Relaxed structures: HfTiNbAu

In HfTiNbAu, every Hf atom was replaced by Sc, Mn, Zr or Ta. Each began in the structure of HfTiNbAu, and the atoms and the lattice relaxed within its symmetry.

HfTiNbAu (P4mm), relaxed in r2SCAN (our DFT code):
{"group": "P4mm", "cell": {"a": 3.345, "c": 6.528}, "sites": [["Au", "1b", 0.5, 0.5, 0.7374], ["Hf", "1a", 0, 0, 0.999], ["Nb", "1b", 0.5, 0.5, 0.2598], ["Ti", "1a", 0, 0, 0.4864]]}

HfTiNbAu (P4mm), relaxed in SOGGA11 (VASP):
{"group": "P4mm", "cell": {"a": 3.367, "c": 6.542}, "sites": [["Au", "1b", 0.5, 0.5, 0.7384], ["Hf", "1a", 0, 0, 0.9979], ["Nb", "1b", 0.5, 0.5, 0.2596], ["Ti", "1a", 0, 0, 0.4867]]}

ScTiNbAu (P4mm), relaxed in PBEsol (our DFT code):
{"group": "P4mm", "cell": {"a": 3.309, "c": 6.491}, "sites": [["Au", "1b", 0.5, 0.5, 0.7386], ["Nb", "1b", 0.5, 0.5, 0.2669], ["Sc", "1a", 0, 0, 0.9935], ["Ti", "1a", 0, 0, 0.4836]]}

ScTiNbAu (P4mm), relaxed in HSE06 (our DFT code):
{"group": "P4mm", "cell": {"a": 3.34, "c": 6.579}, "sites": [["Au", "1b", 0.5, 0.5, 0.7386], ["Nb", "1b", 0.5, 0.5, 0.2691], ["Sc", "1a", 0, 0, 0.9935], ["Ti", "1a", 0, 0, 0.4814]]}

MnTiNbAu (P4mm), spin-polarized, relaxed in PBEsol (our DFT code):
{"group": "P4mm", "cell": {"a": 3.208, "c": 6.065}, "sites": [["Au", "1b", 0.5, 0.5, 0.7464], ["Mn", "1a", 0, 0, 0.0125], ["Nb", "1b", 0.5, 0.5, 0.2262], ["Ti", "1a", 0, 0, 0.4975]]}

MnTiNbAu (P4mm), spin-polarized, relaxed in HSE06 (our DFT code):
{"group": "P4mm", "cell": {"a": 3.281, "c": 6.281}, "sites": [["Au", "1b", 0.5, 0.5, 0.7434], ["Mn", "1a", 0, 0, 0.0013], ["Nb", "1b", 0.5, 0.5, 0.2438], ["Ti", "1a", 0, 0, 0.4941]]}

ZrTiNbAu (P4mm), relaxed in PBEsol (our DFT code):
{"group": "P4mm", "cell": {"a": 3.332, "c": 6.47}, "sites": [["Au", "1b", 0.5, 0.5, 0.7339], ["Nb", "1b", 0.5, 0.5, 0.262], ["Ti", "1a", 0, 0, 0.4865], ["Zr", "1a", 0, 0, 0.0002]]}

ZrTiNbAu (P4mm), relaxed in HSE06 (our DFT code):
{"group": "P4mm", "cell": {"a": 3.351, "c": 6.589}, "sites": [["Au", "1b", 0.5, 0.5, 0.7343], ["Nb", "1b", 0.5, 0.5, 0.2626], ["Ti", "1a", 0, 0, 0.4824], ["Zr", "1a", 0, 0, 0.0032]]}

TaTiNbAu (P4mm), relaxed in PBEsol (our DFT code):
{"group": "P4mm", "cell": {"a": 3.313, "c": 6.204}, "sites": [["Au", "1b", 0.5, 0.5, 0.7392], ["Nb", "1b", 0.5, 0.5, 0.2471], ["Ta", "1a", 0, 0, 0.0082], ["Ti", "1a", 0, 0, 0.4882]]}

TaTiNbAu (P4mm), relaxed in SOGGA11 (VASP):
{"group": "P4mm", "cell": {"a": 3.355, "c": 6.282}, "sites": [["Au", "1b", 0.5, 0.5, 0.7391], ["Nb", "1b", 0.5, 0.5, 0.2436], ["Ta", "1a", 0, 0, 0.0099], ["Ti", "1a", 0, 0, 0.4899]]}

TaTiNbAu (P4mm), relaxed in HSE06 (our DFT code):
{"group": "P4mm", "cell": {"a": 3.322, "c": 6.291}, "sites": [["Au", "1b", 0.5, 0.5, 0.7391], ["Nb", "1b", 0.5, 0.5, 0.2466], ["Ta", "1a", 0, 0, 0.0093], ["Ti", "1a", 0, 0, 0.4876]]}

TaTiNbAu (P4mm), held on the lattice of HfTiNbAu, relaxed in r2SCAN (our DFT code):
{"group": "P4mm", "cell": {"a": 3.345, "c": 6.528}, "sites": [["Au", "1b", 0.5, 0.5, 0.7406], ["Nb", "1b", 0.5, 0.5, 0.2453], ["Ta", "1a", 0, 0, 0.0111], ["Ti", "1a", 0, 0, 0.4856]]}

TaTiNbAu (P4mm), held on the lattice of HfTiNbAu, relaxed in PBEsol (our DFT code):
{"group": "P4mm", "cell": {"a": 3.319, "c": 6.454}, "sites": [["Au", "1b", 0.5, 0.5, 0.7401], ["Nb", "1b", 0.5, 0.5, 0.2464], ["Ta", "1a", 0, 0, 0.0105], ["Ti", "1a", 0, 0, 0.4856]]}

TaTiNbAu (P4mm), held on the lattice of HfTiNbAu, relaxed in HSE06 (our DFT code):
{"group": "P4mm", "cell": {"a": 3.34, "c": 6.574}, "sites": [["Au", "1b", 0.5, 0.5, 0.74], ["Nb", "1b", 0.5, 0.5, 0.2457], ["Ta", "1a", 0, 0, 0.0129], ["Ti", "1a", 0, 0, 0.484]]}
